Relaxed structures: Al5Sb3Te3

In Al5Sb3Te3, one Te atom in 9 (2-fold site) was replaced by P, Br or I. All runs used one cell of 33 atoms, in which the atoms and the lattice relaxed.

Al5Sb3Te3 (Pm), relaxed in r2SCAN:
{"group": "Pm", "cell": {"a": 4.298, "b": 12.907, "c": 6.165, "beta": 90.02}, "sites": [["Al", "1a", 0, 0, 0.999], ["Al", "2c", 0, 0.3408, 0.9878], ["Al", "2c", 0.5, 0.169, 0.4956], ["Sb", "1a", 0.4999, 0, 0.7443], ["Sb", "2c", 0.9999, 0.1719, 0.2411], ["Te", "1b", 0.0003, 0.5, 0.2355], ["Te", "2c", 0.4999, 0.3433, 0.7229]]}

Al5Sb3Te3 (Pm), relaxed in PBEsol:
{"group": "Pm", "cell": {"a": 4.27, "b": 12.818, "c": 6.106, "beta": 90.04}, "sites": [["Al", "1a", 0, 0, 0.0004], ["Al", "2c", 0, 0.3428, 0.987], ["Al", "2c", 0.5, 0.1708, 0.4969], ["Sb", "1a", 0.4999, 0, 0.7439], ["Sb", "2c", 0.9999, 0.1732, 0.2402], ["Te", "1b", 0.0006, 0.5, 0.2459], ["Te", "2c", 0.4998, 0.3486, 0.7177]]}

Al5Sb3Te3 (Pm), relaxed in r2SCAN+rVV10:
{"group": "Pm", "cell": {"a": 4.278, "b": 12.845, "c": 6.123, "beta": 90.02}, "sites": [["Al", "1a", 0, 0, 0.9992], ["Al", "2c", 0, 0.342, 0.9877], ["Al", "2c", 0.5, 0.1699, 0.4959], ["Sb", "1a", 0.4999, 0, 0.7436], ["Sb", "2c", 0.9999, 0.1725, 0.2403], ["Te", "1b", 0.0004, 0.5, 0.2417], ["Te", "2c", 0.4999, 0.3457, 0.7207]]}

P substituting for Te (2-fold site) in Al5Sb3Te3 (Pm), 1 in 9, spin-polarized, relaxed in r2SCAN:
33
Lattice="-4.2698 0 -6.1697 8.5375 0 -6.1682 0 -12.8445 0" pbc="T T T"
Al 4.236 -8.479 -12.27
Al 4.236 -4.365 -12.27
Sb 2.136 0 -10.758
Te 2.138 -8.419 -10.614
Te 2.138 -4.426 -10.614
Al 2.147 -10.669 -9.223
Al 6.377 -10.658 -9.24
Al 2.147 -2.175 -9.223
Al 6.377 -2.187 -9.24
Sb 0.005 -10.64 -7.653
Sb 0.005 -2.204 -7.653
Sb 4.27 -10.579 -7.628
Te 0.179 -6.422 -7.626
Sb 4.27 -2.266 -7.628
P 4.314 -6.422 -7.469
Al -0.002 0 -6.154
Al 4.279 0 -6.184
Al 0.022 -8.476 -6.087
Al 4.278 -8.319 -6.123
Al 4.278 -4.525 -6.123
Al 0.022 -4.368 -6.087
Sb -2.151 0 -4.595
Sb 2.147 0 -4.596
Te -2.148 -8.408 -4.491
Te -2.148 -4.437 -4.491
Te 2.142 -8.41 -4.447
Te 2.142 -4.434 -4.447
Al 2.147 -10.667 -3.068
Al 2.147 -2.177 -3.068
Sb -0.007 -10.634 -1.513
Te -0.226 -6.422 -1.468
Sb -0.007 -2.211 -1.513
Al -0.009 0 -0.014

P substituting for Te (2-fold site) in Al5Sb3Te3 (Pm), 1 in 9, spin-polarized, relaxed in PBEsol:
33
Lattice="-4.2378 0 -6.1144 8.4697 0 -6.1102 0 -12.761 0" pbc="T T T"
Al 4.163 -8.419 -12.136
Al 4.163 -4.342 -12.136
Sb 2.141 0 -10.645
Te 2.129 -8.315 -10.427
Te 2.129 -4.446 -10.427
Al 6.308 -10.566 -9.169
Al 6.308 -2.195 -9.169
Al 2.15 -10.596 -9.112
Al 2.15 -2.165 -9.112
Sb -0.004 -10.563 -7.585
Te 0.044 -6.381 -7.641
Sb -0.004 -2.198 -7.585
Sb 4.252 -10.492 -7.517
P 4.565 -6.381 -7.467
Sb 4.252 -2.27 -7.517
Al 4.304 -8.21 -6.069
Al 4.304 -4.551 -6.069
Al -0.013 0 -6.105
Al 4.263 0 -6.115
Al 0.014 -8.396 -6.049
Al 0.014 -4.365 -6.049
Sb -2.147 0 -4.555
Sb 2.126 0 -4.558
Te -2.142 -8.292 -4.442
Te 2.132 -8.277 -4.415
Te -2.142 -4.469 -4.442
Te 2.132 -4.484 -4.415
Al 2.134 -10.56 -3.073
Al 2.134 -2.201 -3.073
Sb -0.009 -10.541 -1.517
Te -0.481 -6.381 -1.469
Sb -0.009 -2.22 -1.517
Al -0.008 0 -0.046

P substituting for Te (2-fold site) in Al5Sb3Te3 (Pm), 1 in 9, spin-polarized, relaxed in r2SCAN+rVV10:
33
Lattice="-4.2506 0 -6.1272 8.4983 0 -6.1251 0 -12.7908 0" pbc="T T T"
Al 4.217 -8.43 -12.185
Al 4.217 -4.36 -12.185
Sb 2.125 0 -10.68
Te 2.126 -8.356 -10.53
Te 2.126 -4.435 -10.53
Al 2.136 -10.614 -9.161
Al 6.346 -10.603 -9.177
Al 2.136 -2.177 -9.161
Al 6.346 -2.188 -9.177
Sb 0.005 -10.589 -7.592
Sb 4.249 -10.529 -7.57
Te 0.186 -6.395 -7.604
Sb 4.249 -2.262 -7.57
Sb 0.005 -2.202 -7.592
P 4.283 -6.395 -7.463
Al 4.257 -8.269 -6.088
Al 4.257 -4.522 -6.088
Al -0.001 0 -6.11
Al 4.259 0 -6.144
Al 0.023 -8.427 -6.039
Al 0.023 -4.364 -6.039
Sb -2.143 0 -4.559
Sb 2.138 0 -4.559
Te -2.14 -8.344 -4.446
Te 2.135 -8.347 -4.401
Te -2.14 -4.447 -4.446
Te 2.135 -4.444 -4.401
Al 2.139 -10.612 -3.047
Al 2.139 -2.179 -3.047
Sb -0.007 -10.583 -1.499
Te -0.221 -6.395 -1.493
Sb -0.007 -2.208 -1.499
Al -0.01 0 -0.016

Br substituting for Te (2-fold site) in Al5Sb3Te3 (Pm), 1 in 9, relaxed in r2SCAN:
33
Lattice="-4.304 0 -6.1137 8.6085 0 -6.1141 0 -13.0292 0" pbc="T T T"
Al 4.303 -8.594 -12.18
Al 4.303 -4.435 -12.18
Sb 2.135 0 -10.683
Te 2.161 -8.553 -10.532
Te 2.161 -4.476 -10.532
Al 2.135 -10.836 -9.168
Al 2.135 -2.193 -9.168
Sb 0.005 -10.786 -7.582
Sb 4.305 -10.807 -7.626
Te 0.076 -6.515 -7.559
Sb 0.005 -2.243 -7.582
Sb 4.305 -2.222 -7.626
Br 4.302 -6.515 -7.173
Al 4.299 0 -6.153
Al 0.006 0 -6.116
Al 8.594 0 -6.128
Al 4.306 -8.709 -6.008
Al 0.002 -8.585 -6.039
Al 0.002 -4.444 -6.039
Al 4.306 -4.32 -6.008
Sb -2.159 0 -4.572
Sb 2.165 0 -4.565
Te -2.166 -8.552 -4.427
Te 2.16 -8.56 -4.409
Te -2.166 -4.477 -4.427
Te 2.16 -4.469 -4.409
Al -2.145 -10.833 -3.063
Al -2.145 -2.196 -3.063
Al 2.167 -10.839 -3.043
Al 2.167 -2.19 -3.043
Sb 0 -10.792 -1.494
Te -0.073 -6.515 -1.464
Sb 0 -2.237 -1.494

Br substituting for Te (2-fold site) in Al5Sb3Te3 (Pm), 1 in 9, relaxed in PBEsol:
33
Lattice="-4.2771 0 -6.0437 8.5521 0 -6.0423 0 -12.942 0" pbc="T T T"
Al 4.278 -8.508 -12.043
Al 4.278 -4.434 -12.043
Sb 2.121 0 -10.558
Te 2.153 -8.413 -10.379
Te 2.153 -4.529 -10.379
Al 2.114 -10.731 -9.08
Al 2.114 -2.211 -9.08
Sb 0.006 -10.696 -7.483
Sb 4.272 -10.705 -7.534
Te 0.077 -6.471 -7.545
Sb 0.006 -2.246 -7.483
Sb 4.272 -2.237 -7.534
Br 4.268 -6.471 -7.137
Al 0.005 0 -6.052
Al 4.271 0 -6.097
Al 0.001 -8.495 -5.965
Al 0.001 -4.447 -5.965
Al 4.271 -8.625 -5.905
Al 4.271 -4.317 -5.905
Sb -2.151 0 -4.514
Sb 2.154 0 -4.508
Te -2.153 -8.42 -4.349
Te 2.136 -8.416 -4.311
Te -2.153 -4.522 -4.349
Te 2.136 -4.526 -4.311
Al -2.132 -10.729 -3.041
Al 2.159 -10.738 -3.019
Al -2.132 -2.213 -3.041
Al 2.159 -2.204 -3.019
Sb 0.002 -10.703 -1.475
Te -0.067 -6.471 -1.524
Sb 0.002 -2.239 -1.475
Al -0.014 0 -0.029

Br substituting for Te (2-fold site) in Al5Sb3Te3 (Pm), 1 in 9, relaxed in r2SCAN+rVV10:
33
Lattice="-4.2797 0 -6.0635 8.56 0 -6.064 0 -12.9643 0" pbc="T T T"
Al 4.281 -8.536 -12.083
Al 4.281 -4.429 -12.083
Sb 2.125 0 -10.592
Te 2.153 -8.468 -10.429
Te 2.153 -4.497 -10.429
Al 2.121 -10.766 -9.098
Al 2.121 -2.198 -9.098
Sb 4.279 -10.737 -7.558
Sb 4.279 -2.227 -7.558
Sb 0.005 -10.724 -7.512
Te 0.074 -6.482 -7.537
Sb 0.005 -2.24 -7.512
Br 4.278 -6.482 -7.168
Al 0.006 0 -6.067
Al 4.275 0 -6.108
Al 4.281 -8.644 -5.951
Al -0.001 -8.525 -5.989
Al -0.001 -4.439 -5.989
Al 4.281 -4.321 -5.951
Sb -2.148 0 -4.527
Sb 2.154 0 -4.523
Te -2.157 -8.472 -4.372
Te 2.145 -8.474 -4.354
Te -2.157 -4.493 -4.372
Te 2.145 -4.49 -4.354
Al -2.134 -10.764 -3.04
Al 2.158 -10.77 -3.023
Al -2.134 -2.2 -3.04
Al 2.158 -2.194 -3.023
Sb 0.002 -10.73 -1.478
Te -0.068 -6.482 -1.494
Sb 0.002 -2.234 -1.478
Al -0.012 0 -0.019

I substituting for Te (2-fold site) in Al5Sb3Te3 (Pm), 1 in 9, relaxed in r2SCAN:
33
Lattice="-4.354 0 -6.1148 8.6999 0 -6.1083 0 -12.9642 0" pbc="T T T"
Al 4.364 -8.558 -12.166
Al 4.364 -4.406 -12.166
Sb 2.171 0 -10.683
Te 2.196 -8.527 -10.537
Te 2.196 -4.437 -10.537
Al 2.148 -10.789 -9.143
Al 2.148 -2.175 -9.143
Sb 4.35 -10.758 -7.637
Sb -0.01 -10.734 -7.593
Te 0.045 -6.482 -7.562
Sb -0.01 -2.23 -7.593
Sb 4.35 -2.206 -7.637
I 4.352 -6.482 -7.377
Al -0.002 0 -6.109
Al 4.355 0 -6.117
Al -0.014 -8.547 -6.034
Al -0.014 -4.417 -6.034
Al 4.344 -8.741 -5.912
Al 4.344 -4.223 -5.912
Sb -2.183 0 -4.576
Sb 2.18 0 -4.576
Te -2.188 -8.514 -4.436
Te 2.154 -8.517 -4.411
Te -2.188 -4.45 -4.436
Te 2.154 -4.447 -4.411
Al -2.162 -10.777 -3.055
Al -2.162 -2.187 -3.055
Al 2.18 -10.791 -3.031
Al 2.18 -2.173 -3.031
Sb -0.001 -10.741 -1.501
Te -0.039 -6.482 -1.459
Sb -0.001 -2.223 -1.501
Al -0.002 0 -0.006

I substituting for Te (2-fold site) in Al5Sb3Te3 (Pm), 1 in 9, relaxed in PBEsol:
33
Lattice="-4.2641 0 -6.0732 8.5864 0 -6.1138 0 -12.8689 0" pbc="T T T"
Al 4.33 -8.46 -12.138
Al 4.33 -4.409 -12.138
Sb 2.178 0 -10.638
Te 2.203 -8.385 -10.461
Te 2.203 -4.483 -10.461
Al 2.139 -10.683 -9.128
Al 2.139 -2.186 -9.128
Sb 4.315 -10.657 -7.614
Te 0.091 -6.434 -7.604
Sb 4.315 -2.212 -7.614
Sb 0.026 -10.633 -7.544
Sb 0.026 -2.236 -7.544
I 4.328 -6.434 -7.425
Al 0.015 0 -6.101
Al 4.3 0 -6.129
Al 0.003 -8.446 -6.011
Al 0.003 -4.423 -6.011
Al 4.281 -8.641 -5.899
Al 4.281 -4.228 -5.899
Sb 2.167 0 -4.552
Sb -2.13 0 -4.539
Te -2.136 -8.376 -4.371
Te -2.136 -4.493 -4.371
Te 2.135 -8.372 -4.345
Te 2.135 -4.497 -4.345
Al -2.119 -10.671 -3.048
Al 2.155 -10.686 -3.034
Al -2.119 -2.198 -3.048
Al 2.155 -2.183 -3.034
Sb 0.011 -10.642 -1.483
Te -0.016 -6.434 -1.532
Sb 0.011 -2.227 -1.483
Al -0.009 0 -0.027

I substituting for Te (2-fold site) in Al5Sb3Te3 (Pm), 1 in 9, relaxed in r2SCAN+rVV10:
33
Lattice="-4.3094 0 -6.0681 8.6402 0 -6.0825 0 -12.9011 0" pbc="T T T"
Al 4.344 -8.5 -12.099
Al 4.344 -4.401 -12.099
Sb 2.171 0 -10.611
Te 2.197 -8.447 -10.455
Te 2.197 -4.454 -10.455
Al 2.142 -10.723 -9.091
Al 2.142 -2.178 -9.091
Sb 4.329 -10.697 -7.589
Te 0.06 -6.451 -7.554
Sb 4.329 -2.204 -7.589
Sb 0.006 -10.673 -7.533
Sb 0.006 -2.228 -7.533
I 4.334 -6.451 -7.385
Al 0.005 0 -6.072
Al 4.324 0 -6.09
Al -0.006 -8.487 -5.996
Al -0.006 -4.414 -5.996
Al 4.315 -8.677 -5.886
Al 4.315 -4.225 -5.886
Sb -2.158 0 -4.535
Sb 2.172 0 -4.541
Te -2.163 -8.437 -4.386
Te 2.149 -8.438 -4.364
Te -2.163 -4.464 -4.386
Te 2.149 -4.464 -4.364
Al -2.141 -10.712 -3.033
Al 2.167 -10.725 -3.014
Al -2.141 -2.189 -3.033
Al 2.167 -2.176 -3.014
Sb 0.004 -10.681 -1.484
Te -0.032 -6.451 -1.493
Sb 0.004 -2.22 -1.484
Al -0.005 0 -0.01
